Crystal record: CeCuSnH (P-3m1)

The starting structure is that of CeCuGeH (P-3m1), with Ge replaced by Sn.

The geometry is from PBE (VASP, 520 eV cutoff) under symmetry constraints. Single-point runs followed with the hybrid r2SCANh (VASP). Values from the machine-learned potential SevenNet-l3i5+D3(BJ) follow a separate relaxation.

Computing times, on virtual CPUs of a shared server
Method | k-points | One run
PBE (VASP) | 7×7×3 | 3.5 min on 1 CPU
r2SCAN (VASP) | 7×7×3 | 2.2 min on 4 CPUs
r2SCANh (VASP) | 4×4×2 | 32 min on 16 CPUs
SevenNet-l3i5+D3(BJ) | n/a | under 1 s on 1 CPU
One run is the wall time to compute the 8-atom cell from scratch, at fixed geometry with those k-points, plus any analysis of its bands, orbitals and charges, which differs between methods.

The crystal is trigonal (P-3m1). Its primitive cell in extended XYZ format, in Å:
8
Lattice="2.1941 -3.8003 0 2.1941 3.8003 0 0 0 8.5969" pbc="T T T"
H 2.194 -1.267 0.274
H 2.194 1.267 8.323
Cu 2.194 -1.267 1.94
Cu 2.194 1.267 6.657
Sn 2.194 -1.267 6.206
Sn 2.194 1.267 2.391
Ce 0 0 4.298
Ce 0 0 0

At 0 K, PBE finds no imaginary vibration at the zone centre.

Property | PBE | r2SCANh | SevenNet-l3i5+D3(BJ)
Band gap (eV) | 0.14 | 0.54 | n/a
Formation energy (eV/atom) | −0.458 | n/a | −0.479
Volume per atom (Å³) | 17.92 | n/a | 17.34
Bulk modulus (GPa) | 76 | n/a | 85
Shear modulus (GPa) | 46 | n/a | 32
Debye temperature from elasticity (K) | 314 | n/a | 262
Highest TO phonon at Γ (cm⁻¹) | 1191 | n/a | 1078

The PBE gap is so narrow that the bands may be crossed or inverted. PBE in the program GPAW has no result, as it didn't converge within the allowed steps. PW91 in the program GPAW has no result, as it didn't converge within the allowed steps.